Relaxed structures: LiF

In LiF, every Li atom was replaced by Na, K or Ag. Each began in the structure of LiF, and the atoms and the lattice relaxed within its symmetry.

AgF (Fm-3m), relaxed in PBEsol (our DFT code):
{"group": "Fm-3m", "cell": {"a": 4.888}, "sites": [["Ag", "4a", 0, 0, 0], ["F", "4b", 0, 0, 0.5]]}

AgF (Fm-3m), relaxed in PBEsol+D3(BJ) (GPAW):
{"group": "Fm-3m", "cell": {"a": 4.837}, "sites": [["Ag", "4a", 0, 0, 0], ["F", "4b", 0, 0, 0.5]]}
